Relaxed structures: LaRh2InSb

Films of LaRh2InSb with (100) faces were cut to different thicknesses. Each has the bulk's composition, and bare surfaces. Indices refer to the conventional cell of the ordered crystal (I4mm). The in-plane lattice was held at the bulk's, and all atoms relaxed.

The (100) surface of LaRh2InSb (I4mm), 4.4 Å film, relaxed in PBEsol (VASP):
10
Lattice="11.209 0 0 0 4.3809 0 0 0 15.1903" pbc="T T F"
In 9.839 2.19 5.411
Rh 8.71 0 6.369
Sb 1.66 2.19 6.499
La 5.107 2.19 7.262
Rh 2.706 0 7.411
Rh 8.311 2.19 7.779
La 10.711 0 7.928
Sb 7.264 0 8.691
Rh 3.106 2.19 8.822
In 4.235 0 9.779

The (100) surface of LaRh2InSb (I4mm), 6.6 Å film, relaxed in PBEsol (VASP):
15
Lattice="11.209 0 0 0 4.3809 0 0 0 17.3805" pbc="T T F"
Sb 1.398 2.19 6.164
La 6.567 2.19 6.297
In 9.766 2.19 6.258
Rh 2.376 0 6.738
Rh 8.384 0 6.81
La 0.201 0 8.69
In 3.98 0 8.69
Sb 6.712 0 8.69
Rh 2.362 2.19 8.69
Rh 8.227 2.19 8.69
Rh 2.376 0 10.642
Rh 8.384 0 10.571
La 6.567 2.19 11.084
In 9.766 2.19 11.123
Sb 1.398 2.19 11.217
